Relaxed structures: NiCu3

In NiCu3, a fraction x of the Cu atoms was replaced by Au. Every composition used one cell of 8 atoms with 6 of these sites, and the atoms and the lattice relaxed.

NiCu3 (C2/m), relaxed in LDA:
{"group": "C2/m", "cell": {"a": 4.262, "b": 2.467, "c": 8.205, "beta": 100.06}, "sites": [["Cu", "2d", 0, 0.5, 0.5], ["Cu", "4i", 0.2489, 0.5, 0.247], ["Ni", "2a", 0, 0, 0]]}

NiCu3 (C2/m), relaxed in r2SCAN:
{"group": "C2/m", "cell": {"a": 4.328, "b": 2.505, "c": 8.336, "beta": 100.06}, "sites": [["Cu", "2d", 0, 0.5, 0.5], ["Cu", "4i", 0.2488, 0.5, 0.2468], ["Ni", "2a", 0, 0, 0]]}

Ni2Cu3Au3 (P2/m), relaxed in r2SCAN:
{"group": "P2/m", "cell": {"a": 4.502, "b": 2.761, "c": 8.992, "beta": 104.44}, "sites": [["Au", "1c", 0, 0, 0.5], ["Au", "2m", 0.4664, 0, 0.242], ["Cu", "1h", 0.5, 0.5, 0.5], ["Cu", "2n", 0.0368, 0.5, 0.7701], ["Ni", "1a", 0, 0, 0], ["Ni", "1e", 0.5, 0.5, 0]]}

NiAu3 (C2/m), relaxed in LDA:
{"group": "C2/m", "cell": {"a": 4.854, "b": 2.817, "c": 8.977, "beta": 100.5}, "sites": [["Au", "2d", 0, 0.5, 0.5], ["Au", "4i", 0.2424, 0.5, 0.2286], ["Ni", "2a", 0, 0, 0]]}

NiAu3 (C2/m), relaxed in r2SCAN:
{"group": "C2/m", "cell": {"a": 4.945, "b": 2.869, "c": 9.131, "beta": 100.53}, "sites": [["Au", "2d", 0, 0.5, 0.5], ["Au", "4i", 0.242, 0.5, 0.2272], ["Ni", "2a", 0, 0, 0]]}
